Crystal record: Ca2HfPbO6 (P4/mmm)

Ca2HfPbO6 was derived from Ca2TiPbO6 (P4/mmm; itself made from BaTiO3 by substitution) by replacing Ti by Hf.

The geometry is from PBEsol (VASP, 520 eV cutoff) under symmetry constraints. Single-point runs followed with the hybrid PBEsol0 (VASP). Values from the machine-learned potential MACE-MPA-0 and TPSS (VASP) follow a separate relaxation.

Computing times, on virtual CPUs of a shared server
Method | k-points | One run
PBEsol (VASP) | 7×7×4 | 2.2 min on 1 CPU
TPSS (VASP) | 7×7×4 | 3.3 min on 2 CPUs
PBEsol0 (VASP) | 4×4×2 | 15 min on 2 CPUs
MACE-MPA-0 | n/a | under 1 s on 1 CPU
One run is the wall time to compute the 10-atom cell from scratch, at fixed geometry with those k-points, plus any analysis of its bands, orbitals and charges, which differs between methods.

A machine-learned potential finds that this structure, once disturbed, distorts and gains at least 229 meV per atom. Spin-orbit coupling is left out of the properties listed below, though the crystal holds Pb.

data_Ca2HfPbO6
_symmetry_space_group_name_H-M 'P4/mmm'
_symmetry_Int_Tables_number 123
_cell_length_a 4.128
_cell_length_b 4.128
_cell_length_c 8.231
_cell_angle_alpha 90
_cell_angle_beta 90
_cell_angle_gamma 90
loop_
_atom_site_label
_atom_site_fract_x
_atom_site_fract_y
_atom_site_fract_z
O1 0 0 0.2562
O2 0 0.5 0
O3 0 0.5 0.5
Ca1 0.5 0.5 0.2559
Hf1 0 0 0.5
Pb1 0 0 0

Hf has 6 O at 2.01 to 2.06 Å; Pb has 6 O at 2.06 to 2.11 Å.

Property | PBEsol | PBEsol0 | MACE-MPA-0 | TPSS
Band gap (eV) | 0.83 | 2.83 | n/a | 1.00
Formation energy (eV/atom) | −2.443 | n/a | −2.494 | −2.413
Volume per atom (Å³) | 14.03 | n/a | 14.48 | 14.41
Harmonic-mean electron mass (m_e) | 0.232 | n/a | n/a | 0.224
Harmonic-mean hole mass (m_e) | n/a | n/a | n/a | 0.66

In PBEsol the gap is indirect; the valence edge is mainly O p and Pb d; the conduction edge is mainly Pb s and O p.

At 0 K, MACE-MPA-0 finds it unstable, with imaginary vibration at the zone centre (down to 167i cm⁻¹).